Ti6ZnSn2 (P-62m)

Ti6ZnSn2 was derived from Ti6GaSn2 (P-62m) by replacing Ga by Zn.

The DFT code relaxed the cell in r2SCAN, with the DFT code's soft PAW datasets, plane waves to 500 eV, Gaussian smearing of 0.1 eV. A copy was also relaxed with the hybrid HSE06.

Computing times, on virtual CPUs of a shared AMD EPYC server
Method | k-points | One run
r2SCAN | 5×5×9 | 54 s on 1 CPU
r2SCAN+SOC | 5×5×9 | 1.8 min on 1 CPU
HSE06 | 5×5×9 | 71 s on 6 CPUs
HSE12s | 5×5×9 | 72 s on 6 CPUs
One run is the wall time to compute the 9-atom cell from scratch, at fixed geometry with those k-points, plus any analysis of its bands, orbitals and charges, which differs between methods.

The resistivity is only the part that phonons cause in a perfect, ordered crystal, by the Boltzmann equation with harmonic phonons and no thermal expansion. In tests, half of 74 compounds measured 1.1 to 2 times r2SCAN's value, or 1.2 to 2.1 times PBEsol's, in part from their defects. A quarter measured more, carbides often several times as much, and a few about a third less than was computed. With a mean free path under about 3 nm a real metal's resistivity begins to saturate. That is left out, and may be why PBEsol puts titanium's and vanadium's about 25% high. Vanadium's is 60% high in r2SCAN, which makes its coupling too strong. The mean over directions is the inverse of the mean conductivity, and is near a polycrystal's value. HSE06 tends to make a metal's bands too wide and its moments too large, so a GGA is often nearer to measurement.

The crystal is hexagonal (P-62m). Its primitive cell in fractional coordinates:
a, b, c = 7.307, 7.307, 3.514 Å; α, β, γ = 90°, 90°, 120°
Ti 0.3899 0 0
Ti 0.6101 0.6101 0
Ti 0 0.3899 0
Ti 0.7521 0 0.5
Ti 0.2479 0.2479 0.5
Ti 0 0.7521 0.5
Zn 0 0 0
Sn 0.3333 0.6667 0.5
Sn 0.6667 0.3333 0.5

Method | Formation energy (eV/atom) | Volume per atom (Å³) | Resistivity from phonons at 300 K (mean over directions), in μΩ cm
r2SCAN | −0.261 | 18.05 | 68.2
HSE06 | −0.218 | 17.88 | n/a

It has no band gap in r2SCAN, and the states at the Fermi level are mainly Ti d. It has none in HSE06 or HSE12s either.

At 0 K, r2SCAN finds no imaginary vibration in a supercell of 144 atoms.